Ni5Au8Ag2 (Pnnm)

The starting structure is that of Au2Al (Pnnm), with Al replaced by Ni, and the Au on one of its sites replaced by Ag.

Method
VASP relaxed the atoms and the lattice in PBE, with PBE PAW potentials (Ni_pv, Ag, Au), a 520 eV cutoff, Gaussian smearing of 0.1 eV and 3×2×9 k-points along the computed cell's own vectors. The spins are collinear and spin–orbit coupling is left out, so no moment has an orbital part. An atom's moment is the part within a sphere round it, so the atoms' moments needn't add up to the cell's. In a test, a search of spin orders like the one below ended with antiparallel spins for three in four known antiferromagnets, and with parallel ones for seven in eight ferromagnets.

Computing times, on virtual CPUs of a shared Intel Xeon server
Method | k-points | Work | Runs | Total CPU time
PBE (VASP) | 3×2×9 | 1 cell of 30 atoms, relaxed | 6 | 39 h
A total includes any relaxation, mostly from another method's geometry, and further runs for band edges, spin states, other properties or references, whose cells and meshes can differ.

The PBE formation energy is against the pure elements, each relaxed by the same method, and has no fitted corrections. In a test on known compounds, such values lay typically 0.05 eV per atom from measured enthalpies, and over 0.18 in one case of ten.

Structure
The crystal is orthorhombic, Pnnm (No. 58), with a = 9.338 Å, b = 17.103 Å, c = 2.907 Å. These and the sites are of the conventional cell, and the computed one has 30 atoms.

Element | Site | Position | Spin moment in PBE (μB)
Ni | 2a | 0, 0, 0 | 0.00
Ni | 4g | 0.0221, 0.7993, 0 | 0.03
Ni | 4g | 0.0363, 0.3974, 0 | 0.02
Ag | 4g | 0.3488, 0.0142, 0 | 0.00
Au | 4g | 0.3574, 0.1872, 0 | 0.00
Au | 4g | 0.3300, 0.4056, 0 | 0.00
Au | 4g | 0.3611, 0.6042, 0 | 0.00
Au | 4g | 0.6658, 0.2126, 0 | 0.00

Results
Property | Method and value
Net spin moment of the 30-atom cell | PBE gives 0.21 μB
Formation energy | PBE gives 0.091 eV/atom
Volume | PBE gives 15.47 Å³ per atom

In PBE the state given has no atom with a moment of 0.1 μB or more, and no gap or one of under 0.1 eV. Its spins started with sizes of 1.5 μB on Ni. The crystal was first relaxed from a start with parallel spins, and two other patterns of signs were then tried at that geometry. The first state is the one given. The nearest other had no atom with a moment of 0.1 μB or more, with a net moment of 0.00 μB for this cell, and lay within 1 meV per atom of Ni of it, above or below. So small a difference leaves the true order open. The relaxation kept the symmetry of the atoms and their starting spins. Any distortions of under 0.02 Å were then averaged out.

As the formation energy is positive, the crystal is unstable against its elements in this method.